Relaxed structures: Hf2Ti3CN4

Films of Hf2Ti3CN4 with (110) faces were cut to different thicknesses. Each has the bulk's composition, and bare surfaces. The in-plane lattice was held at the bulk's, and all atoms relaxed.

The (110) surface of Hf2Ti3CN4 (I4mm), 4.4 Å film, relaxed in r2SCAN:
20
Lattice="11.2237 0.0047 0 -0.8593 4.3023 0 0 0 15.1806" pbc="T T F"
C 6.133 3.462 6.417
N 10.305 4.295 6.413
Hf 2.023 0.404 6.493
N 8.647 1.727 6.495
Hf 4.003 3.037 6.487
N 4.306 0.86 6.58
Ti 6.67 1.332 6.621
N 1.668 2.57 6.569
Ti 8.235 3.882 6.611
Ti 10.626 2.122 6.653
Ti 10.196 4.273 8.527
N 2.098 0.419 8.612
Ti 8.665 1.731 8.57
N 3.876 3.011 8.601
Ti 6.24 3.483 8.559
Hf 4.433 0.885 8.693
Hf 1.594 2.555 8.687
N 8.217 3.878 8.686
C 6.563 1.311 8.763
N 10.735 2.144 8.767

The (110) surface of Hf2Ti3CN4 (I4mm), 4.4 Å film, relaxed in PBEsol:
20
Lattice="11.1336 0.0001 0 -0.8541 4.2766 0 0 0 15.1806" pbc="T T F"
C 6.083 3.439 6.441
N 10.212 4.263 6.432
Hf 2.025 0.404 6.524
N 4.289 0.857 6.537
N 8.576 1.713 6.518
N 1.654 2.554 6.517
Hf 3.947 3.012 6.512
Ti 6.578 1.314 6.625
Ti 8.169 3.855 6.624
Ti 10.571 2.111 6.657
Ti 10.144 4.25 8.524
Ti 8.596 1.717 8.557
N 3.862 2.995 8.644
Ti 6.151 3.452 8.556
N 2.081 0.416 8.663
Hf 4.374 0.874 8.668
C 6.51 1.3 8.739
N 10.639 2.125 8.748
Hf 1.598 2.543 8.656
N 8.149 3.851 8.663

The (110) surface of Hf2Ti3CN4 (I4mm), 6.5 Å film, relaxed in r2SCAN:
30
Lattice="11.2237 0.0047 0 -0.8593 4.3023 0 0 0 17.3612" pbc="T T F"
N 4.283 0.855 6.415
N 1.653 2.567 6.389
C 6.147 3.465 6.418
Hf 2.045 0.409 6.544
N 8.657 1.729 6.53
Hf 4.001 3.036 6.523
N 10.293 4.293 6.47
Ti 6.657 1.33 6.627
Ti 10.653 2.128 6.701
Ti 8.212 3.877 6.699
N 2.118 0.423 8.681
Hf 4.408 0.88 8.681
C 6.567 1.312 8.681
Ti 8.629 1.723 8.681
N 10.713 2.14 8.681
Hf 1.655 2.568 8.681
N 3.924 3.021 8.681
Ti 6.115 3.458 8.681
N 8.216 3.878 8.681
Ti 10.299 4.294 8.681
Ti 6.657 1.33 10.734
Ti 10.653 2.128 10.66
Ti 8.212 3.877 10.663
Hf 2.045 0.409 10.818
N 8.657 1.729 10.831
Hf 4.001 3.036 10.838
N 4.283 0.855 10.946
C 6.147 3.465 10.943
N 10.293 4.293 10.891
N 1.653 2.567 10.972

The (110) surface of Hf2Ti3CN4 (I4mm), 6.5 Å film, relaxed in PBEsol:
30
Lattice="11.1336 0.0001 0 -0.8541 4.2766 0 0 0 17.3612" pbc="T T F"
N 4.272 0.853 6.409
N 1.631 2.549 6.387
C 6.097 3.441 6.448
N 8.584 1.714 6.54
Hf 3.951 3.013 6.539
N 10.205 4.262 6.485
Hf 2.04 0.407 6.557
Ti 6.583 1.315 6.639
Ti 10.578 2.113 6.711
Ti 8.15 3.851 6.712
N 2.093 0.418 8.681
Hf 4.355 0.87 8.681
C 6.512 1.301 8.681
Ti 8.561 1.71 8.681
N 10.627 2.122 8.681
Hf 1.653 2.554 8.681
N 3.902 3.003 8.681
Ti 6.06 3.434 8.681
N 8.145 3.85 8.681
Ti 10.219 4.265 8.681
Ti 8.15 3.851 10.649
Ti 6.583 1.315 10.722
Ti 10.578 2.113 10.65
Hf 2.04 0.407 10.804
N 8.584 1.714 10.821
Hf 3.951 3.013 10.822
C 6.097 3.441 10.913
N 10.205 4.262 10.876
N 4.272 0.853 10.953
N 1.631 2.549 10.974

The (110) surface of Hf2Ti3CN4 (I4mm), 8.7 Å film, relaxed in r2SCAN:
40
Lattice="11.2237 0.0047 0 -0.8593 4.3023 0 0 0 19.5418" pbc="T T F"
N 4.287 0.856 6.415
N 1.644 2.565 6.405
C 6.157 3.467 6.424
Hf 2.038 0.407 6.508
Hf 4.018 3.039 6.479
N 10.285 4.291 6.529
Ti 6.664 1.331 6.639
N 8.663 1.73 6.59
Ti 10.631 2.123 6.726
Ti 8.211 3.877 6.739
N 2.122 0.424 8.574
N 3.917 3.019 8.567
Hf 4.394 0.878 8.691
C 6.552 1.309 8.656
N 10.713 2.14 8.663
Hf 1.665 2.57 8.709
Ti 6.114 3.458 8.738
N 8.223 3.879 8.679
Ti 8.608 1.719 8.78
Ti 10.324 4.299 8.776
Hf 2.095 0.418 10.833
Ti 6.544 1.307 10.804
Ti 10.754 2.148 10.765
Ti 8.179 3.87 10.762
N 8.653 1.728 10.862
Hf 3.964 3.029 10.851
C 6.123 3.46 10.886
N 10.284 4.291 10.879
N 4.346 0.868 10.975
N 1.692 2.575 10.968
Ti 8.641 1.726 12.803
Ti 10.202 4.274 12.816
Ti 6.235 3.482 12.903
N 10.714 2.14 13.013
Hf 1.609 2.558 13.034
N 8.233 3.881 12.952
N 2.074 0.414 13.136
Hf 4.447 0.888 13.063
C 6.587 1.316 13.118
N 3.858 3.007 13.127

The (110) surface of Hf2Ti3CN4 (I4mm), 8.7 Å film, relaxed in PBEsol:
40
Lattice="11.1336 0.0001 0 -0.8541 4.2766 0 0 0 19.5418" pbc="T T F"
N 4.273 0.853 6.421
N 1.625 2.548 6.409
Hf 2.032 0.406 6.529
Hf 3.968 3.016 6.505
C 6.107 3.443 6.459
N 10.198 4.26 6.549
N 8.589 1.715 6.605
Ti 6.592 1.317 6.658
Ti 10.558 2.109 6.743
Ti 8.147 3.851 6.757
N 2.096 0.419 8.593
N 3.895 3.002 8.587
Hf 4.348 0.868 8.7
C 6.501 1.298 8.67
N 10.627 2.123 8.681
Hf 1.657 2.554 8.71
Ti 6.064 3.435 8.736
N 8.15 3.851 8.692
Ti 8.549 1.707 8.781
Ti 10.232 4.267 8.772
Hf 2.084 0.416 10.832
Ti 6.491 1.296 10.805
N 8.577 1.713 10.849
Ti 10.659 2.129 10.77
Hf 3.921 3.007 10.842
Ti 8.122 3.846 10.761
N 1.669 2.557 10.949
C 6.074 3.437 10.872
N 10.2 4.261 10.861
N 4.322 0.863 10.955
Ti 8.574 1.712 12.785
Ti 10.131 4.247 12.799
Ti 6.165 3.455 12.883
N 8.161 3.854 12.937
Hf 4.396 0.878 13.037
N 10.625 2.122 12.993
Hf 1.605 2.544 13.013
N 2.052 0.41 13.132
C 6.534 1.305 13.082
N 3.846 2.992 13.121
